Computed properties of SrMgRh2Ge2 (P-3m1)

This crystal was built from CaMgRh2Ge2 (P-3m1) by replacing Ca by Sr.

How was it computed?
The geometry is from r2SCAN (500 eV cutoff) under symmetry constraints. Values from the hybrid HSE06 follow a separate relaxation.

Computing times, on virtual CPUs of a shared Intel Xeon server
Method | k-points | One run
r2SCAN | 10×10×5 | 62 s on 1 CPU
r2SCAN+SOC | 10×10×5 | 83 s on 2 CPUs
HSE06 | 8×8×4 | 69 s on 4 CPUs
PBEsol+DMFT (w2dynamics) | 12×12×6 | not given
One run is the wall time to compute the 6-atom cell from scratch, at fixed geometry with those k-points, plus any analysis of its bands, orbitals and charges, which differs between methods. DMFT's k-points and times are for primitive cells, which can have fewer atoms, and one run covers its bands and all the iterations of its loop.

The plasma energy is the unscreened one, from the bands' slopes on the Fermi surface, which was sampled on a fine grid of its own, and not on the k-mesh. It is not the plasmon's energy, which is shifted by transitions between bands. Among metals that have been measured, Drude fits to optical data mostly come within 10% of such values for simple and noble metals. They are up to about 40% lower for transition metals and their compounds, and lower still for strongly correlated ones. The mean over directions is a root mean square, and can be far from the value in any one direction: here the values in the basal plane and along c differ by a factor of up to 2.1. The resistivity is only the part that phonons cause in a perfect, ordered crystal, by the Boltzmann equation with harmonic phonons and no thermal expansion. In tests, half of 74 compounds measured 1.1 to 2 times r2SCAN's value, or 1.2 to 2.1 times PBEsol's, in part from their defects. A quarter measured more, carbides often several times as much, and a few about a third less than was computed. The mean over directions is the inverse of the mean conductivity, and is near a polycrystal's value. HSE06 tends to make a metal's bands too wide and its moments too large, so a GGA is often nearer to measurement.

Where are the atoms?
Trigonal, P-3m1 (No. 164), with a = 4.292 Å, c = 7.316 Å
Mg 1b (0, 0, 1/2)
Sr 1a (0, 0, 0)
Ge 2d (2/3, 1/3, 0.289)
Rh 2d (1/3, 2/3, 0.371)

What does the calculation predict?
Property | r2SCAN | HSE06
Formation energy (eV/atom) | −0.733 | −0.792
Volume per atom (Å³) | 19.45 | 19.40
Resistivity from phonons at 300 K (mean over directions), in μΩ cm | 21.0 | n/a
Drude plasma energy (mean over directions), in eV | 4.57 | n/a

It has no band gap in r2SCAN. It has none in HSE06 either. Dynamical mean-field theory (PBEsol+DMFT in w2dynamics; U = 4.5 eV and J = 0.67 eV on Rh d) describes the paramagnet at 600 K. Such results depend on U and J. The paramagnet is a Fermi liquid. It has a mass enhancement of 1.1 and no large unscreened d moment.

What is known of its stability?
At 0 K, r2SCAN finds no imaginary vibration in a supercell of 192 atoms.